ScFe7O12 (Cm)

The starting structure is that of BiMn7O12 (Cm), with Mn replaced by Fe, and Bi replaced by Sc.

VASP relaxed the atoms and the lattice in PBE+U, with PBE PAW potentials (O, Sc_sv, Fe_pv), a 520 eV cutoff, Gaussian smearing of 0.05 eV, U = 5.3 eV on Fe d and 4×4×4 k-points along the computed cell's own vectors. r2SCAN was run once at that geometry, with no U, from the same starting spins. The spins are collinear and spin–orbit coupling is left out, so no moment has an orbital part. An atom's moment is the part within a sphere round it, so the atoms' moments needn't add up to the cell's. In a test, such moments on V to Ni lay typically 0.2 to 0.4 μB from measured ordered moments. In a test, a search of spin orders like the one below ended with antiparallel spins for three in four known antiferromagnets, and with parallel ones for seven in eight ferromagnets.

Computing times, on virtual CPUs of a shared server
Method | k-points | Work | Runs | Total CPU time
PBE+U (VASP) | 4×4×4 | 1 cell of 20 atoms, relaxed | 6 | 3.1 h
r2SCAN (VASP) | 4×4×4 | 1 cell of 20 atoms, fixed geometry | 1 | 64 min
A total includes any relaxation, mostly from another method's geometry, and further runs for band edges, spin states, other properties or references, whose cells and meshes can differ.

A machine-learned potential finds that the relaxed structure, once disturbed, distorts and gains about 23 meV per atom or more. The PBE+U formation energy is against the pure elements, each relaxed by the same method but with no U on Fe. It includes the fitted corrections of Wang et al. (2021) that the Materials Project uses: −0.687 eV for each O and −2.256 eV for each Fe. In a test on known compounds, such values lay typically 0.05 eV per atom from measured enthalpies, and over 0.18 in one case of ten. It doesn't show whether the crystal is stable against other compounds.

The crystal is monoclinic, Cm (No. 8), with a = 10.475 Å, b = 7.397 Å, c = 7.554 Å, β = 133.0°. These and the sites are of the conventional cell, and the computed one has 20 atoms.

Element | Site | Position | Spin moment in PBE+U (μB) | Spin moment in r2SCAN (μB)
O | 2a | 0.8516, 0, 0.5259 | −0.05 | −0.05
O | 2a | 0.2169, 0, 0.8777 | 0.30 | 0.38
O | 2a | 0.1951, 0, 0.4860 | −0.01 | −0.01
O | 2a | 0.8561, 0, 0.1249 | 0.22 | 0.28
O | 4b | 0.4940, 0.2084, 0.8471 | 0.07 | 0.09
O | 4b | 0.2838, 0.1722, 0.2784 | −0.07 | −0.09
O | 4b | 0.0112, 0.3210, 0.2130 | 0.03 | 0.02
O | 4b | 0.1543, 0.3077, 0.6574 | −0.02 | −0.02
Sc | 2a | 0.0682, 0, 0.1218 | 0.02 | 0.02
Fe | 2a | 0.0262, 0, 0.5157 | 4.25 | 4.02
Fe | 2a | 0.4544, 0, 0.9737 | 4.25 | 4.03
Fe | 2a | 0.4874, 0, 0.4153 | −4.25 | −4.03
Fe | 4b | 0.2682, 0.2645, 0.5224 | −4.24 | −3.96
Fe | 4b | 0.2349, 0.2648, 0.9822 | 4.26 | 4.05

Property | Method and value
Net spin moment of the 20-atom cell | PBE+U gives 5.00 μB, r2SCAN gives 5.00 μB
Formation energy | PBE+U gives −1.826 eV/atom
Volume | PBE+U gives 10.71 Å³ per atom

In PBE+U the state given has antiparallel spins that don't cancel, and a gap at the computed k-points. Its spins started with sizes of 5 μB on Fe. The crystal was first relaxed from a start with parallel spins, and two other patterns of signs were then tried at that geometry. The lower lay 127 meV per atom of Fe below the first state, so it was relaxed in its turn and is the one given. The first had parallel spins, with a net moment of 35.00 μB for this cell. An order that wasn't tried may lie lower. The relaxation kept the symmetry of the atoms and their starting spins. Any distortions of under 0.02 Å were then averaged out.